Computed properties of MgTi2Pt9 (P4/mmm)

The starting structure is a calculated one from the Alexandria database (agm005834011).

Method
The geometry is from PBEsol (our DFT code, 420 eV cutoff) under symmetry constraints. Values from the hybrid HSE06 (our DFT code), the machine-learned potential SevenNet-l3i5 and the hybrid HISS (our DFT code) follow a separate relaxation.

Computing times, on virtual CPUs of a shared AMD EPYC server
Method | k-points | One run
PBEsol (our DFT code) | 8×8×3 | 36 s on 1 CPU
r2SCAN (VASP) | 8×8×3 | not given
HSE06 (our DFT code) | 8×8×3 | 61 s on 8 CPUs
HISS (our DFT code) | 8×8×3 | 45 s on 8 CPUs
SevenNet-l3i5 | n/a | under 1 s on 1 CPU
One run is the wall time to compute the 12-atom cell from scratch, at fixed geometry with those k-points, plus any analysis of its bands, orbitals and charges, which differs between methods.

HSE06 tends to make a metal's bands too wide and its moments too large, so a GGA is often nearer to measurement. HISS tends to make a metal's bands too wide and its moments too large, so a GGA is often nearer to measurement. HISS is a doubly range-separated hybrid on PBE, with exact exchange only at middle range. The density of states is a broadened average over interpolated bands, and can be 20% or more from the value at the Fermi level itself.

Structure
data_MgTi2Pt9
_symmetry_space_group_name_H-M 'P4/mmm'
_symmetry_Int_Tables_number 123
_cell_length_a 3.902
_cell_length_b 3.902
_cell_length_c 11.685
_cell_angle_alpha 90
_cell_angle_beta 90
_cell_angle_gamma 90
loop_
_atom_site_label
_atom_site_fract_x
_atom_site_fract_y
_atom_site_fract_z
Mg1 0 0 0
Ti1 0 0 0.329
Pt1 0.5 0.5 0
Pt2 0 0.5 0.5
Pt3 0.5 0.5 0.3354
Pt4 0 0.5 0.1715

Stability
At 0 K, PBEsol finds no imaginary vibration at the zone centre.

Properties
Property | PBEsol | HSE06 | SevenNet-l3i5 | HISS
Formation energy (eV/atom) | −0.831 | −0.951 | −0.814 | n/a
Volume per atom (Å³) | 14.83 | 14.92 | 15.52 | 14.78
Bulk modulus (GPa) | n/a | n/a | 212 | n/a
Density of states within 0.4 eV of E_F (states/eV per atom) | 0.49 | 0.41 | n/a | 0.38
Highest phonon at Γ (cm⁻¹) | 290 | n/a | 268 | n/a

It has no band gap in PBEsol, and the states at the Fermi level are mainly Pt d. It has none in HSE06 or HISS either. The force field EAM disagrees on the highest TO phonon at Γ, giving 364 cm⁻¹.